Orthorhombic LaCu2AsP from first principles

LaCu2AsP was modelled from LaCu2P2 (I4/mmm) by replacing 50% of the P by As in an ordered pattern, then rearranging the As and P atoms into a pattern of space group Cmmm.

Structure relaxed by r2SCAN in the program VASP. Relaxed separately: PBEsol (GPAW) and the machine-learned potential PET-OMat-S.

Computing times, on virtual CPUs of a shared AMD EPYC server
Method | k-points | One run
r2SCAN (VASP) | 6×6×6 | not given
r2SCAN (GPAW) | 6×6×6 | 7.8 min on 8 CPUs
PBEsol (GPAW) | 6×6×6 | 6.6 min on 6 CPUs
MGGAC (VASP) | 6×6×6 | not given
PET-OMat-S | n/a | under 1 s on 1 CPU
One run is the wall time to compute the 10-atom cell from scratch, at fixed geometry with those k-points, plus any analysis of its bands, orbitals and charges, which differs between methods.

The formation energy's elemental references include orthorhombic P. The density of states is a broadened average over interpolated bands, and can be 20% or more from the value at the Fermi level itself. The k-mesh alone can make changes of about 3% in the density of states, so its trend here is hardly resolved.

data_LaCu2AsP
_symmetry_space_group_name_H-M 'Cmmm'
_symmetry_Int_Tables_number 65
_cell_length_a 5.595
_cell_length_b 11.332
_cell_length_c 5.64
_cell_angle_alpha 90
_cell_angle_beta 90
_cell_angle_gamma 90
loop_
_atom_site_label
_atom_site_fract_x
_atom_site_fract_y
_atom_site_fract_z
As1 0 0.1315 0
P1 0 0.3696 0.5
Cu1 0.25 0.25 0.2679
La1 0 0.5 0
La2 0 0 0.5

Property | Method and value
Formation energy (eV/atom) | r2SCAN gives −0.800, PBEsol gives −0.740, PET-OMat-S gives −0.695
Volume per atom (Å³) | r2SCAN gives 17.88, PBEsol gives 17.29, PET-OMat-S gives 17.97
Bulk modulus (GPa) | PET-OMat-S gives 89
Density of states within 0.4 eV of E_F (states/eV per atom) | r2SCAN gives 0.35, PBEsol gives 0.36

It has no band gap in r2SCAN.

At 0 K, PET-OMat-S finds no imaginary vibration in a supercell of 80 atoms. In r2SCAN another ordering, of space group Fmm2, lies 2 meV/atom lower.